Magnetic moments of Eu5NiSn3 (P63/mcm)

The starting structure is that of Er5NiPb3 (P63/mcm), with Er replaced by Eu, and Pb replaced by Sn.

Method
VASP relaxed the atoms and the lattice in PBE+U, with PBE PAW potentials (Ni_pv, Sn_d, Eu), a 520 eV cutoff, Gaussian smearing of 0.1 eV, U = 6 eV on Eu f and 3×3×4 k-points along the computed cell's own vectors. The spins are collinear and spin–orbit coupling is left out, so no moment has an orbital part. An atom's moment is the part within a sphere round it, so the atoms' moments needn't add up to the cell's.

Computing times, on virtual CPUs of a shared Intel Xeon server
Method | k-points | Work | Runs | Total CPU time
PBE+U (VASP) | 3×3×4 | 1 cell of 18 atoms, relaxed | 6 | 81 h
A total includes any relaxation, mostly from another method's geometry, and further runs for band edges, spin states, other properties or references, whose cells and meshes can differ.

A machine-learned potential finds that the relaxed structure, once disturbed, distorts and gains about 25 meV per atom or more. The PBE+U formation energy is against the pure elements, each relaxed by the same method, and has no fitted corrections. In a test on known compounds, such values lay typically 0.05 eV per atom from measured enthalpies, and over 0.18 in one case of ten. It doesn't show whether the crystal is stable against other compounds.

Structure
The crystal is hexagonal, P63/mcm (No. 193), with a = 9.955 Å, c = 6.729 Å. These and the sites are of the conventional cell, and the computed one has 18 atoms.

Element | Site | Position | Spin moment in PBE+U (μB)
Ni | 2b | 0, 0, 0 | −0.37
Sn | 6g | 0, 0.5850, 1/4 | −0.03
Eu | 6g | 0, 0.2429, 1/4 | 6.75
Eu | 4d | 1/3, 2/3, 0 | 6.74

Results
Property | Method and value
Net spin moment of the 18-atom cell | PBE+U gives 70.64 μB
Formation energy | PBE+U gives −0.431 eV/atom
Volume | PBE+U gives 32.09 Å³ per atom

In PBE+U the state given has antiparallel spins that don't cancel, and no gap or one of under 0.1 eV. Its spins started with sizes of 1.5 μB on Ni and 7 μB on Eu. The crystal was relaxed from a start with the spin of Eu opposed to those of the 3d metals. No other order was tried, so the true one is left open. The relaxation kept the symmetry of the atoms and their starting spins. Any distortions of under 0.02 Å were then averaged out.